Relaxed structures: SnSi5C2

Biaxial strain was applied to SnSi5C2 in the (001) plane. Positive strain is tensile. Indices refer to the conventional cell of the ordered crystal (Cm). The atoms and the rest of the lattice relaxed, so that the only stress is the imposed one.

SnSi5C2 (Cm), relaxed in r2SCAN (VASP):
{"group": "Cm", "cell": {"a": 12.046, "b": 3.555, "c": 6.197, "beta": 99.71}, "sites": [["C", "2a", 0.1922, 0.5, 0.5346], ["C", "2a", 0.1981, 0, 0.0973], ["Si", "2a", 0.1442, 0, 0.3754], ["Si", "2a", 0.3527, 0.5, 0.6053], ["Si", "2a", 0.3577, 0, 0.1306], ["Si", "2a", 0.4215, 0, 0.8089], ["Si", "2a", 0.4454, 0.5, 0.3137], ["Sn", "2a", 0.1382, 0.5, 0.8841]]}

SnSi5C2 (Cm), relaxed in RPBE (VASP):
{"group": "Cm", "cell": {"a": 12.173, "b": 3.596, "c": 6.275, "beta": 99.72}, "sites": [["C", "2a", 0.1923, 0.5, 0.5334], ["C", "2a", 0.1984, 0, 0.0987], ["Si", "2a", 0.1445, 0, 0.3754], ["Si", "2a", 0.3526, 0.5, 0.6046], ["Si", "2a", 0.3578, 0, 0.131], ["Si", "2a", 0.4205, 0, 0.8087], ["Si", "2a", 0.4455, 0.5, 0.3138], ["Sn", "2a", 0.1384, 0.5, 0.8844]]}

SnSi5C2 (Cm), -3% biaxial strain in the (001) plane, relaxed in r2SCAN (VASP):
{"group": "Cm", "cell": {"a": 11.686, "b": 3.449, "c": 6.301, "beta": 98.35}, "sites": [["C", "2a", 0.3033, 0.5, 0.9002], ["C", "2a", 0.3092, 0, 0.4658], ["Si", "2a", 0.0541, 0, 0.686], ["Si", "2a", 0.0781, 0.5, 0.191], ["Si", "2a", 0.142, 0.5, 0.8727], ["Si", "2a", 0.1472, 0, 0.3972], ["Si", "2a", 0.3553, 0.5, 0.6227], ["Sn", "2a", 0.3608, 0, 0.1144]]}

SnSi5C2 (Cm), -3% biaxial strain in the (001) plane, relaxed in PBE (GPAW):
{"group": "Cm", "cell": {"a": 11.77, "b": 3.465, "c": 6.35, "beta": 98.31}, "sites": [["C", "2a", 0.3036, 0.5, 0.8998], ["C", "2a", 0.3095, 0, 0.466], ["Si", "2a", 0.0538, 0, 0.6858], ["Si", "2a", 0.0781, 0.5, 0.1907], ["Si", "2a", 0.1424, 0.5, 0.8731], ["Si", "2a", 0.1474, 0, 0.3979], ["Si", "2a", 0.355, 0.5, 0.6223], ["Sn", "2a", 0.3603, 0, 0.1143]]}

SnSi5C2 (Cm), -1.5% biaxial strain in the (001) plane, relaxed in r2SCAN (VASP):
{"group": "Cm", "cell": {"a": 11.866, "b": 3.502, "c": 6.245, "beta": 99.03}, "sites": [["C", "2a", 0.3026, 0.5, 0.9017], ["C", "2a", 0.3085, 0, 0.4656], ["Si", "2a", 0.0543, 0, 0.6861], ["Si", "2a", 0.0783, 0.5, 0.191], ["Si", "2a", 0.1421, 0.5, 0.8708], ["Si", "2a", 0.1472, 0, 0.3958], ["Si", "2a", 0.3556, 0.5, 0.6237], ["Sn", "2a", 0.3615, 0, 0.1152]]}

SnSi5C2 (Cm), -1.5% biaxial strain in the (001) plane, relaxed in PBE (GPAW):
{"group": "Cm", "cell": {"a": 11.952, "b": 3.519, "c": 6.289, "beta": 99.0}, "sites": [["C", "2a", 0.3029, 0.5, 0.9015], ["C", "2a", 0.3087, 0, 0.4657], ["Si", "2a", 0.0539, 0, 0.6859], ["Si", "2a", 0.0782, 0.5, 0.1907], ["Si", "2a", 0.1425, 0.5, 0.871], ["Si", "2a", 0.1474, 0, 0.3967], ["Si", "2a", 0.3553, 0.5, 0.6232], ["Sn", "2a", 0.3611, 0, 0.1152]]}

SnSi5C2 (Cm), +1.5% biaxial strain in the (001) plane, relaxed in r2SCAN (VASP):
{"group": "Cm", "cell": {"a": 12.227, "b": 3.609, "c": 6.15, "beta": 100.38}, "sites": [["C", "2a", 0.1929, 0.5, 0.5347], ["C", "2a", 0.1986, 0, 0.0965], ["Si", "2a", 0.1443, 0, 0.3746], ["Si", "2a", 0.3524, 0.5, 0.6064], ["Si", "2a", 0.3574, 0, 0.132], ["Si", "2a", 0.4214, 0, 0.8087], ["Si", "2a", 0.4452, 0.5, 0.3136], ["Sn", "2a", 0.1379, 0.5, 0.8835]]}

SnSi5C2 (Cm), +1.5% biaxial strain in the (001) plane, relaxed in PBE (GPAW):
{"group": "Cm", "cell": {"a": 12.315, "b": 3.626, "c": 6.183, "beta": 100.42}, "sites": [["C", "2a", 0.1926, 0.5, 0.5345], ["C", "2a", 0.1984, 0, 0.0963], ["Si", "2a", 0.1446, 0, 0.3752], ["Si", "2a", 0.3521, 0.5, 0.6057], ["Si", "2a", 0.3571, 0, 0.1323], ["Si", "2a", 0.4214, 0, 0.8089], ["Si", "2a", 0.4457, 0.5, 0.3137], ["Sn", "2a", 0.1381, 0.5, 0.8833]]}

SnSi5C2 (Cm), +3% biaxial strain in the (001) plane, relaxed in r2SCAN (VASP):
{"group": "Cm", "cell": {"a": 12.408, "b": 3.662, "c": 6.107, "beta": 101.04}, "sites": [["C", "2a", 0.1935, 0.5, 0.5348], ["C", "2a", 0.1991, 0, 0.0958], ["Si", "2a", 0.1444, 0, 0.3737], ["Si", "2a", 0.3522, 0.5, 0.6075], ["Si", "2a", 0.357, 0, 0.1333], ["Si", "2a", 0.4211, 0, 0.8085], ["Si", "2a", 0.4449, 0.5, 0.3136], ["Sn", "2a", 0.1378, 0.5, 0.8828]]}

SnSi5C2 (Cm), +3% biaxial strain in the (001) plane, relaxed in PBE (GPAW):
{"group": "Cm", "cell": {"a": 12.498, "b": 3.68, "c": 6.134, "beta": 101.11}, "sites": [["C", "2a", 0.1932, 0.5, 0.5344], ["C", "2a", 0.1989, 0, 0.0954], ["Si", "2a", 0.1449, 0, 0.3745], ["Si", "2a", 0.3517, 0.5, 0.6069], ["Si", "2a", 0.3567, 0, 0.134], ["Si", "2a", 0.4211, 0, 0.8087], ["Si", "2a", 0.4454, 0.5, 0.3136], ["Sn", "2a", 0.138, 0.5, 0.8825]]}

SnSi5C2 (Cm), +3% biaxial strain in the (001) plane, relaxed in RPBE (VASP):
{"group": "Cm", "cell": {"a": 12.538, "b": 3.704, "c": 6.182, "beta": 101.02}, "sites": [["C", "2a", 0.1936, 0.5, 0.5338], ["C", "2a", 0.1995, 0, 0.097], ["Si", "2a", 0.1448, 0, 0.3739], ["Si", "2a", 0.352, 0.5, 0.6069], ["Si", "2a", 0.3571, 0, 0.1339], ["Si", "2a", 0.4201, 0, 0.8081], ["Si", "2a", 0.4449, 0.5, 0.3133], ["Sn", "2a", 0.138, 0.5, 0.883]]}

SnSi5C2 (Cm), +3% biaxial strain in the (001) plane, other dimensions held, relaxed in r2SCAN (VASP):
{"group": "Cm", "cell": {"a": 12.408, "b": 3.662, "c": 6.202, "beta": 99.99}, "sites": [["C", "2a", 0.1938, 0.5, 0.5358], ["C", "2a", 0.1994, 0, 0.0971], ["Si", "2a", 0.1443, 0, 0.3742], ["Si", "2a", 0.3524, 0.5, 0.6069], ["Si", "2a", 0.3574, 0, 0.1317], ["Si", "2a", 0.4207, 0, 0.8073], ["Si", "2a", 0.4441, 0.5, 0.3123], ["Sn", "2a", 0.1379, 0.5, 0.8848]]}

SnSi5C2 (Cm), +3% biaxial strain in the (001) plane, other dimensions held, relaxed in PBE (GPAW):
{"group": "Cm", "cell": {"a": 12.497, "b": 3.68, "c": 6.239, "beta": 99.99}, "sites": [["C", "2a", 0.1937, 0.5, 0.5355], ["C", "2a", 0.1992, 0, 0.097], ["Si", "2a", 0.1447, 0, 0.3749], ["Si", "2a", 0.352, 0.5, 0.6062], ["Si", "2a", 0.3571, 0, 0.132], ["Si", "2a", 0.4206, 0, 0.8074], ["Si", "2a", 0.4445, 0.5, 0.3123], ["Sn", "2a", 0.1382, 0.5, 0.8848]]}
